Relaxed structures: Sr3V2O8

In Sr3V2O8, one V atom in 4 was replaced by Te or Bi. All runs used one cell of 26 atoms, in which the atoms and the lattice relaxed.

Te substituting for V in Sr3V2O8 (R-3m), 1 in 4, spin-polarized, relaxed in r2SCAN (our DFT code):
26
Lattice="2.8818 4.9914 0 -2.8818 4.9914 0 -2.8818 -1.6638 13.2693" pbc="T T T"
O 0 6.655 0.224
Te 0 3.328 1.617
O 0 1.465 1.978
O -1.613 4.259 1.978
O 1.613 4.259 1.978
Sr 0 6.655 2.651
Sr -2.882 4.991 4.031
O -1.412 2.513 4.624
O 0 4.958 4.624
O -1.47 7.504 4.624
V 0 3.328 5.186
O -2.882 4.991 6.422
Sr -2.882 1.664 6.657
O 0 3.328 6.869
V -2.882 4.991 8.105
O -1.417 0.818 8.646
O -2.882 3.356 8.646
O -1.465 5.809 8.646
Sr 0 3.328 9.276
Sr -2.882 1.664 10.645
O -4.289 4.179 11.232
O -1.475 4.179 11.232
O -2.882 6.616 11.232
V -2.882 4.991 11.804
O -2.882 1.664 13.033
Sr 0 3.328 13.173

Te substituting for V in Sr3V2O8 (R-3m), 1 in 4, spin-polarized, relaxed in PBEsol (our DFT code):
26
Lattice="2.8631 4.9591 0 -2.8631 4.9591 0 -2.8631 -1.653 13.2249" pbc="T T T"
O 0 6.612 0.233
Te 0 3.306 1.568
O 0 1.446 1.996
O -1.611 4.236 1.996
O 1.611 4.236 1.996
Sr 0 6.612 2.65
Sr -2.863 4.959 4.031
O -1.41 2.492 4.612
O 0 4.934 4.612
O -1.453 7.451 4.612
V 0 3.306 5.177
O -2.863 4.959 6.398
Sr -2.863 1.653 6.635
O 0 3.306 6.861
V -2.863 4.959 8.08
O -1.417 0.818 8.619
O -2.863 3.323 8.619
O -1.446 5.777 8.619
Sr 0 3.306 9.25
Sr -2.863 1.653 10.581
O -4.269 4.147 11.19
O -1.457 4.147 11.19
O -2.863 6.583 11.19
V -2.863 4.959 11.765
O -2.863 1.653 12.927
Sr 0 3.306 13.13

Te substituting for V in Sr3V2O8 (R-3m), 1 in 4, spin-polarized, relaxed in HSE06 (VASP):
26
Lattice="2.9045 5.0308 0 -2.9045 5.0308 0 -2.9045 -1.6769 13.1787" pbc="T T T"
O 0 6.708 0.224
Te 0 3.354 1.645
O 0 1.492 1.937
O -1.612 4.285 1.937
O 1.612 4.285 1.937
Sr 0 6.708 2.642
Sr -2.905 5.031 3.975
O -1.41 2.54 4.594
O 0 4.982 4.594
O -1.494 7.57 4.594
V 0 3.354 5.145
O -2.905 5.031 6.371
Sr -2.905 1.677 6.614
O 0 3.354 6.815
V -2.905 5.031 8.043
O -1.414 0.817 8.577
O -2.905 3.398 8.577
O -1.49 5.847 8.577
Sr 0 3.354 9.223
Sr -2.905 1.677 10.587
O -4.31 4.22 11.168
O -1.499 4.22 11.168
O -2.905 6.653 11.168
V -2.905 5.031 11.729
O -2.905 1.677 12.987
Sr 0 3.354 13.088

Bi substituting for V in Sr3V2O8 (R-3m), 1 in 4, relaxed in r2SCAN (our DFT code):
26
Lattice="2.8726 4.9755 0 -2.8726 4.9755 0 -2.8726 -1.6585 13.447" pbc="T T T"
O 0 6.634 0.236
Bi 0 3.317 1.469
O 0 1.462 2.106
O -1.607 4.245 2.106
O 1.607 4.245 2.106
Sr 0 6.634 2.726
Sr -2.873 4.976 4.132
O -1.406 2.505 4.721
O 0 4.94 4.721
O -1.467 7.481 4.721
V 0 3.317 5.295
O -2.873 4.976 6.518
Sr -2.873 1.659 6.738
O 0 3.317 6.982
V -2.873 4.976 8.199
O -1.413 0.816 8.743
O -2.873 3.344 8.743
O -1.459 5.791 8.743
Sr 0 3.317 9.401
Sr -2.873 1.659 10.68
O -4.272 4.168 11.383
O -1.473 4.168 11.383
O -2.873 6.591 11.383
V -2.873 4.976 11.97
O -2.873 1.659 12.962
Sr 0 3.317 13.368

Bi substituting for V in Sr3V2O8 (R-3m), 1 in 4, relaxed in PBEsol (our DFT code):
26
Lattice="2.8579 4.9501 0 -2.8579 4.9501 0 -2.8579 -1.65 13.3632" pbc="T T T"
O 0 6.6 0.243
Bi 0 3.3 1.467
O 0 1.435 2.094
O -1.615 4.233 2.094
O 1.615 4.233 2.094
Sr 0 6.6 2.711
Sr -2.858 4.95 4.111
O -1.407 2.488 4.689
O 0 4.925 4.689
O -1.451 7.438 4.689
V 0 3.3 5.262
O -2.858 4.95 6.472
Sr -2.858 1.65 6.698
O 0 3.3 6.949
V -2.858 4.95 8.153
O -1.415 0.817 8.693
O -2.858 3.316 8.693
O -1.443 5.767 8.693
Sr 0 3.3 9.346
Sr -2.858 1.65 10.611
O -4.258 4.142 11.305
O -1.458 4.142 11.305
O -2.858 6.566 11.305
V -2.858 4.95 11.893
O -2.858 1.65 12.87
Sr 0 3.3 13.274

Bi substituting for V in Sr3V2O8 (R-3m), 1 in 4, relaxed in HSE06 (VASP):
26
Lattice="2.8884 5.0028 0 -2.8884 5.0028 0 -2.8884 -1.6676 13.4013" pbc="T T T"
O 0 6.67 0.235
Bi 0 3.335 1.462
O 0 1.486 2.089
O -1.601 4.26 2.089
O 1.601 4.26 2.089
Sr 0 6.67 2.724
Sr -2.888 5.003 4.103
O -1.402 2.526 4.712
O 0 4.954 4.712
O -1.486 7.529 4.712
V 0 3.335 5.28
O -2.888 5.003 6.495
Sr -2.888 1.668 6.715
O 0 3.335 6.955
V -2.888 5.003 8.166
O -1.41 0.814 8.704
O -2.888 3.375 8.704
O -1.479 5.817 8.704
Sr 0 3.335 9.378
Sr -2.888 1.668 10.638
O -4.284 4.197 11.356
O -1.492 4.197 11.356
O -2.888 6.615 11.356
V -2.888 5.003 11.935
O -2.888 1.668 12.921
Sr 0 3.335 13.326
